Relaxed structures: Ba2BiInS5

In Ba2BiInS5, a fraction x of the Ba atoms was replaced by Sr. Every composition used one cell of 18 atoms with 4 of these sites, and the atoms and the lattice relaxed.

Ba3SrBi2In2S10 (Cm), relaxed in PBEsol (our DFT code):
{"group": "Cm", "cell": {"a": 18.002, "b": 4.125, "c": 12.576, "beta": 90.58}, "sites": [["Ba", "2a", 0.1307, 0, 0.3718], ["Ba", "2a", 0.3729, 0.5, 0.8775], ["Ba", "2a", 0.3873, 0.5, 0.501], ["Bi", "2a", 0.2171, 0, 0.668], ["Bi", "2a", 0.2812, 0.5, 0.1604], ["In", "2a", 0.0554, 0.5, 0.7442], ["In", "2a", 0.4445, 0, 0.2398], ["S", "2a", 0.0003, 0.5, 0.9193], ["S", "2a", 0.0056, 0.5, 0.4121], ["S", "2a", 0.0458, 0, 0.6331], ["S", "2a", 0.137, 0.5, 0.1766], ["S", "2a", 0.1859, 0.5, 0.8238], ["S", "2a", 0.2148, 0.5, 0.5209], ["S", "2a", 0.2793, 0, 0.0152], ["S", "2a", 0.3139, 0, 0.3177], ["S", "2a", 0.3619, 0, 0.6875], ["S", "2a", 0.4547, 0.5, 0.1288], ["Sr", "2a", 0.1118, 0, 0.0035]]}

BaSrBiInS5 (Cmc21), relaxed in PBEsol (our DFT code) (doubtful: two programs disagree under PBEsol):
{"group": "Cmc2_1", "cell": {"a": 4.071, "b": 18.013, "c": 12.485}, "sites": [["Ba", "4a", 0, 0.1106, 0.9974], ["Bi", "4a", 0, 0.2156, 0.336], ["In", "4a", 0, 0.4485, 0.7587], ["S", "4a", 0, 0.047, 0.3729], ["S", "4a", 0, 0.2847, 0.9868], ["S", "4a", 0, 0.3173, 0.6791], ["S", "4a", 0, 0.3596, 0.3065], ["S", "4a", 0, 0.4891, 0.0876], ["Sr", "4a", 0, 0.131, 0.6241]]}

BaSrBiInS5 (Cmc21), relaxed in SG4 (VASP):
{"group": "Cmc2_1", "cell": {"a": 4.069, "b": 17.943, "c": 12.47}, "sites": [["Ba", "4a", 0, 0.1108, 0.9978], ["Bi", "4a", 0, 0.2157, 0.3357], ["In", "4a", 0, 0.448, 0.7587], ["S", "4a", 0, 0.0475, 0.3729], ["S", "4a", 0, 0.2851, 0.9861], ["S", "4a", 0, 0.3163, 0.6788], ["S", "4a", 0, 0.3604, 0.3072], ["S", "4a", 0, 0.4896, 0.0874], ["Sr", "4a", 0, 0.1309, 0.6246]]}

BaSr3Bi2In2S10 (Cm), relaxed in PBEsol (our DFT code):
{"group": "Cm", "cell": {"a": 17.823, "b": 4.054, "c": 12.404, "beta": 90.48}, "sites": [["Ba", "2a", 0.1107, 0, 0.9975], ["Bi", "2a", 0.2173, 0, 0.3397], ["Bi", "2a", 0.2842, 0.5, 0.8321], ["In", "2a", 0.052, 0.5, 0.2607], ["In", "2a", 0.4488, 0, 0.7567], ["S", "2a", 0.006, 0.5, 0.5811], ["S", "2a", 0.0463, 0, 0.3761], ["S", "2a", 0.1377, 0.5, 0.8042], ["S", "2a", 0.1843, 0.5, 0.18], ["S", "2a", 0.2197, 0.5, 0.4904], ["S", "2a", 0.2856, 0, 0.9849], ["S", "2a", 0.3169, 0, 0.674], ["S", "2a", 0.363, 0, 0.3159], ["S", "2a", 0.4528, 0.5, 0.872], ["S", "2a", 0.4884, 0, 0.0884], ["Sr", "2a", 0.1283, 0, 0.6214], ["Sr", "2a", 0.3681, 0.5, 0.1277], ["Sr", "2a", 0.3899, 0.5, 0.4957]]}

Sr2BiInS5 (Cmc21), relaxed in PBEsol (our DFT code):
{"group": "Cmc2_1", "cell": {"a": 4.038, "b": 17.656, "c": 12.299}, "sites": [["Bi", "4a", 0, 0.2174, 0.3355], ["In", "4a", 0, 0.4481, 0.7592], ["S", "4a", 0, 0.0465, 0.3759], ["S", "4a", 0, 0.281, 0.9884], ["S", "4a", 0, 0.3156, 0.6744], ["S", "4a", 0, 0.3653, 0.3133], ["S", "4a", 0, 0.4933, 0.0822], ["Sr", "4a", 0, 0.1101, 0.9958], ["Sr", "4a", 0, 0.129, 0.6245]]}

Sr2BiInS5 (Cmc21), relaxed in SG4 (VASP):
{"group": "Cmc2_1", "cell": {"a": 4.037, "b": 17.605, "c": 12.286}, "sites": [["Bi", "4a", 0, 0.2173, 0.3352], ["In", "4a", 0, 0.4479, 0.7593], ["S", "4a", 0, 0.047, 0.3759], ["S", "4a", 0, 0.2817, 0.9875], ["S", "4a", 0, 0.315, 0.6742], ["S", "4a", 0, 0.3657, 0.3137], ["S", "4a", 0, 0.4936, 0.082], ["Sr", "4a", 0, 0.1105, 0.9964], ["Sr", "4a", 0, 0.129, 0.6251]]}
